Relaxed structures: Pt3PdSi4

In Pt3PdSi4, a fraction x of the Pd atoms was replaced by Co. Every composition used one cell of 16 atoms with 2 of these sites, and the atoms and the lattice relaxed.

Pt3PdSi4 (P21/m), relaxed in r2SCAN (VASP):
{"group": "P2_1/m", "cell": {"a": 5.611, "b": 3.573, "c": 11.992, "beta": 90.1}, "sites": [["Pd", "2e", 0.002, 0.25, 0.6546], ["Pt", "2e", 0.0056, 0.25, 0.153], ["Pt", "2e", 0.4951, 0.75, 0.9035], ["Pt", "2e", 0.4987, 0.75, 0.4014], ["Si", "2e", 0.179, 0.75, 0.0408], ["Si", "2e", 0.1812, 0.75, 0.539], ["Si", "2e", 0.32, 0.25, 0.7907], ["Si", "2e", 0.3251, 0.25, 0.2898]]}

Pt3PdSi4 (P21/m), relaxed in PBE (CP2K):
{"group": "P2_1/m", "cell": {"a": 5.644, "b": 3.605, "c": 12.045, "beta": 90.13}, "sites": [["Pd", "2e", 0, 0.25, 0.655], ["Pt", "2e", 0.0038, 0.25, 0.1529], ["Pt", "2e", 0.4968, 0.75, 0.9039], ["Pt", "2e", 0.4997, 0.25, 0.5981], ["Si", "2e", 0.1796, 0.75, 0.0417], ["Si", "2e", 0.1828, 0.75, 0.5402], ["Si", "2e", 0.3196, 0.25, 0.7917], ["Si", "2e", 0.3247, 0.25, 0.2905]]}

Pt6CoPdSi8 (Pm), relaxed in r2SCAN (VASP):
{"group": "Pm", "cell": {"a": 5.512, "b": 3.545, "c": 11.921, "beta": 90.1}, "sites": [["Co", "1a", 0.9989, 0, 0.6521], ["Pd", "1b", 0.0039, 0.5, 0.3479], ["Pt", "1a", 0.4985, 0, 0.0964], ["Pt", "1a", 0.5014, 0, 0.5993], ["Pt", "1a", 0.9987, 0, 0.1531], ["Pt", "1b", 0.5018, 0.5, 0.8996], ["Pt", "1b", 0.5061, 0.5, 0.4052], ["Pt", "1b", 0.9992, 0.5, 0.8414], ["Si", "1a", 0.1635, 0, 0.4718], ["Si", "1a", 0.1807, 0, 0.956], ["Si", "1a", 0.6786, 0, 0.2931], ["Si", "1a", 0.6894, 0, 0.7833], ["Si", "1b", 0.2974, 0.5, 0.6998], ["Si", "1b", 0.324, 0.5, 0.2126], ["Si", "1b", 0.8214, 0.5, 0.0382], ["Si", "1b", 0.8367, 0.5, 0.55]]}

Pt6CoPdSi8 (Pm), relaxed in PBE (CP2K):
{"group": "Pm", "cell": {"a": 5.548, "b": 3.572, "c": 11.983, "beta": 90.07}, "sites": [["Co", "1a", 0, 0, 0.6524], ["Pd", "1b", 0.0024, 0.5, 0.3474], ["Pt", "1a", 0.4992, 0, 0.0962], ["Pt", "1a", 0.5031, 0, 0.5989], ["Pt", "1a", 0.9993, 0, 0.153], ["Pt", "1b", 0.5008, 0.5, 0.8999], ["Pt", "1b", 0.5045, 0.5, 0.4059], ["Pt", "1b", 0.9985, 0.5, 0.8413], ["Si", "1a", 0.1652, 0, 0.4708], ["Si", "1a", 0.1811, 0, 0.9552], ["Si", "1a", 0.6786, 0, 0.2939], ["Si", "1a", 0.689, 0, 0.7842], ["Si", "1b", 0.2987, 0.5, 0.6994], ["Si", "1b", 0.3235, 0.5, 0.2116], ["Si", "1b", 0.8209, 0.5, 0.0389], ["Si", "1b", 0.835, 0.5, 0.5509]]}

Pt3CoSi4 (P21/m), relaxed in r2SCAN (VASP):
{"group": "P2_1/m", "cell": {"a": 5.409, "b": 3.526, "c": 11.862, "beta": 90.24}, "sites": [["Co", "2e", 0.0023, 0.75, 0.3511], ["Pt", "2e", 0.0026, 0.25, 0.1585], ["Pt", "2e", 0.4966, 0.25, 0.5962], ["Pt", "2e", 0.5, 0.25, 0.1005], ["Si", "2e", 0.1513, 0.25, 0.4599], ["Si", "2e", 0.1806, 0.25, 0.9585], ["Si", "2e", 0.2922, 0.75, 0.6957], ["Si", "2e", 0.3146, 0.75, 0.2197]]}

Pt3CoSi4 (P21/m), relaxed in PBE (CP2K):
{"group": "P2_1/m", "cell": {"a": 5.447, "b": 3.55, "c": 11.928, "beta": 90.21}, "sites": [["Co", "2e", 0.0013, 0.75, 0.3508], ["Pt", "2e", 0.003, 0.25, 0.1585], ["Pt", "2e", 0.4984, 0.25, 0.5957], ["Pt", "2e", 0.4995, 0.75, 0.8997], ["Si", "2e", 0.153, 0.25, 0.4592], ["Si", "2e", 0.1809, 0.25, 0.9578], ["Si", "2e", 0.2937, 0.75, 0.6955], ["Si", "2e", 0.3146, 0.75, 0.219]]}
